Relaxed structures: Y3Cu

Films of Y3Cu with (110) faces were cut to different thicknesses. Each has the bulk's composition, and bare surfaces. The in-plane lattice was held at the bulk's, and all atoms relaxed.

Y3Cu (P4/mmm), relaxed in r2SCAN:
{"group": "P4/mmm", "cell": {"a": 3.488, "c": 8.953}, "sites": [["Cu", "1b", 0, 0, 0.5], ["Y", "1a", 0, 0, 0], ["Y", "2h", 0.5, 0.5, 0.3096]]}

Y3Cu (P4/mmm), relaxed in PBEsol:
{"group": "P4/mmm", "cell": {"a": 3.45, "c": 8.628}, "sites": [["Cu", "1b", 0, 0, 0.5], ["Y", "1a", 0, 0, 0], ["Y", "2h", 0.5, 0.5, 0.3042]]}

The (110) surface of Y3Cu (P4/mmm), 4.9 Å film, relaxed in r2SCAN:
8
Lattice="8.9525 0 0 0 4.9326 0 0 0 15.4393" pbc="T T F"
Y 2.717 0 6.504
Y 6.236 0 6.504
Y 0 2.466 6.674
Cu 4.476 2.466 6.837
Cu 4.476 0 8.602
Y 0 0 8.765
Y 2.717 2.466 8.936
Y 6.236 2.466 8.936

The (110) surface of Y3Cu (P4/mmm), 4.9 Å film, relaxed in PBEsol:
8
Lattice="8.6276 0 0 0 4.8787 0 0 0 15.4393" pbc="T T F"
Y 2.58 0 6.511
Y 6.047 0 6.511
Y 0 2.439 6.665
Cu 4.314 2.439 6.842
Cu 4.314 0 8.598
Y 0 0 8.774
Y 2.58 2.439 8.928
Y 6.047 2.439 8.928

The (110) surface of Y3Cu (P4/mmm), 7.3 Å film, relaxed in r2SCAN:
12
Lattice="8.9525 0 0 0 4.9326 0 0 0 17.8787" pbc="T T F"
Y 2.794 0 6.56
Y 6.159 0 6.56
Y 0 2.466 6.585
Cu 4.476 2.466 6.712
Y 0 0 8.939
Cu 4.476 0 8.939
Y 2.654 2.466 8.939
Y 6.299 2.466 8.939
Cu 4.476 2.466 11.167
Y 2.794 0 11.318
Y 6.159 0 11.318
Y 0 2.466 11.294

The (110) surface of Y3Cu (P4/mmm), 7.3 Å film, relaxed in PBEsol:
12
Lattice="8.6276 0 0 0 4.8787 0 0 0 17.8787" pbc="T T F"
Y 2.661 0 6.59
Y 5.967 0 6.59
Y 0 2.439 6.61
Cu 4.314 2.439 6.726
Y 0 0 8.939
Cu 4.314 0 8.939
Y 2.504 2.439 8.939
Y 6.123 2.439 8.939
Cu 4.314 2.439 11.153
Y 2.661 0 11.289
Y 5.967 0 11.289
Y 0 2.439 11.269

The (110) surface of Y3Cu (P4/mmm), 9.8 Å film, relaxed in r2SCAN:
16
Lattice="8.9525 0 0 0 4.9326 0 0 0 20.318" pbc="T T F"
Y 2.772 0 6.514
Y 6.181 0 6.514
Y 0 2.466 6.582
Cu 4.476 2.466 6.723
Cu 4.476 0 8.753
Y 0 0 8.865
Y 2.731 2.466 8.941
Y 6.221 2.466 8.941
Y 2.731 0 11.377
Y 6.221 0 11.377
Y 0 2.466 11.453
Cu 4.476 2.466 11.565
Cu 4.476 0 13.595
Y 0 0 13.736
Y 2.772 2.466 13.804
Y 6.181 2.466 13.804

The (110) surface of Y3Cu (P4/mmm), 9.8 Å film, relaxed in PBEsol:
16
Lattice="8.6276 0 0 0 4.8787 0 0 0 20.318" pbc="T T F"
Y 2.639 0 6.564
Y 5.988 0 6.564
Y 0 2.439 6.618
Cu 4.314 2.439 6.761
Cu 4.314 0 8.798
Y 0 0 8.87
Y 2.571 2.439 8.965
Y 6.056 2.439 8.965
Y 2.571 0 11.353
Y 6.056 0 11.353
Y 0 2.439 11.448
Cu 4.314 2.439 11.52
Cu 4.314 0 13.557
Y 0 0 13.7
Y 2.639 2.439 13.754
Y 5.988 2.439 13.754

The (110) surface of Y3Cu (P4/mmm), 12.2 Å film, relaxed in r2SCAN:
20
Lattice="8.9525 0 0 0 4.9326 0 0 0 22.7574" pbc="T T F"
Y 2.783 0 6.501
Y 6.169 0 6.501
Y 0 2.466 6.581
Cu 4.476 2.466 6.697
Y 0 0 8.848
Cu 4.476 0 8.807
Y 2.73 2.466 8.932
Y 6.222 2.466 8.932
Y 2.76 0 11.379
Y 6.192 0 11.379
Y 0 2.466 11.379
Cu 4.476 2.466 11.379
Y 2.73 2.466 13.826
Y 6.222 2.466 13.826
Y 0 0 13.91
Cu 4.476 0 13.95
Cu 4.476 2.466 16.06
Y 0 2.466 16.177
Y 2.783 0 16.256
Y 6.169 0 16.256

The (110) surface of Y3Cu (P4/mmm), 12.2 Å film, relaxed in PBEsol:
20
Lattice="8.6276 0 0 0 4.8787 0 0 0 22.7574" pbc="T T F"
Y 2.648 0 6.558
Y 5.98 0 6.558
Y 0 2.439 6.629
Cu 4.314 2.439 6.754
Cu 4.314 0 8.836
Y 0 0 8.875
Y 2.567 2.439 8.965
Y 6.06 2.439 8.965
Y 2.629 0 11.379
Y 5.999 0 11.379
Y 0 2.439 11.379
Cu 4.314 2.439 11.379
Y 2.567 2.439 13.792
Y 6.06 2.439 13.792
Y 0 0 13.882
Cu 4.314 0 13.922
Cu 4.314 2.439 16.003
Y 0 2.439 16.129
Y 2.648 0 16.199
Y 5.98 0 16.199
